TaPF (Cmmm)

This crystal was modelled from NbNF (Cmmm; itself made from NbO2 by substitution) by replacing N by P, then replacing Nb by Ta.

How was it computed?
The geometry is from PBEsol (VASP, 520 eV cutoff) under symmetry constraints. Values from the machine-learned potential MACE-MPA-0 follow a separate relaxation.

Computing times, on virtual CPUs of a shared server
Method | k-points | One run
PBEsol (VASP) | 6×6×14 | not given
r2SCAN (GPAW) | 6×6×14 | 2.4 min on 8 CPUs
MACE-MPA-0 | n/a | under 1 s on 1 CPU
One run is the wall time to compute the 6-atom cell from scratch, at fixed geometry with those k-points, plus any analysis of its bands, orbitals and charges, which differs between methods.

A machine-learned potential finds that this structure, once disturbed, distorts and gains at least 65 meV per atom. The density of states is a broadened average over interpolated bands, and can be 20% or more from the value at the Fermi level itself. The formation energy's elemental references include orthorhombic P.

What does the calculation predict?
Property | Method and value
Formation energy (eV/atom) | PBEsol gives −1.048
Volume per atom (Å³) | PBEsol gives 15.95, MACE-MPA-0 gives 16.37
Density of states at E_F (states/eV per atom) | PBEsol gives 0.41
Highest phonon at Γ (cm⁻¹) | MACE-MPA-0 gives 455

It has no band gap in PBEsol, and the states at the Fermi level are mainly Ta d.

What is known of its stability?
At 0 K, local-orbital PW91 in the program SIESTA finds a vibration that is very soft or unstable.

Where are the atoms?
The crystal is orthorhombic, Cmmm (No. 65), with a = 7.709 Å, b = 9.129 Å, c = 2.719 Å. Its sites are P 4i (0, 0.271, 0); F 4h (0.220, 0, 1/2); Ta 2c (0, 1/2, 1/2), 2a (0, 0, 0).